Relaxed structures: K2S

In K2S, every S atom was replaced by Se or Te. Each began in the structure of K2S, and the atoms and the lattice relaxed within its symmetry.

K2S (P63/mmc), unstable to distortion according to a learned potential, relaxed in LDA (ABINIT):
{"group": "P6_3/mmc", "cell": {"a": 5.125, "c": 6.781}, "sites": [["K", "2a", 0, 0, 0], ["K", "2c", "1/3", "2/3", 0.25], ["S", "2d", "1/3", "2/3", 0.75]]}

K2Se (P63/mmc), unstable to distortion according to a learned potential, relaxed in LDA (ABINIT):
{"group": "P6_3/mmc", "cell": {"a": 5.32, "c": 6.985}, "sites": [["K", "2a", 0, 0, 0], ["K", "2c", "1/3", "2/3", 0.25], ["Se", "2d", "1/3", "2/3", 0.75]]}

K2Te (P63/mmc), unstable to distortion according to a learned potential, relaxed in LDA (ABINIT):
{"group": "P6_3/mmc", "cell": {"a": 5.666, "c": 7.331}, "sites": [["K", "2a", 0, 0, 0], ["K", "2c", "1/3", "2/3", 0.25], ["Te", "2d", "1/3", "2/3", 0.75]]}

K2Se (P63/mmc), held on the lattice of K2S, relaxed in LDA (ABINIT):
{"group": "P6_3/mmc", "cell": {"a": 5.125, "c": 6.781}, "sites": [["K", "2a", 0, 0, 0], ["K", "2c", "1/3", "2/3", 0.25], ["Se", "2d", "1/3", "2/3", 0.75]]}
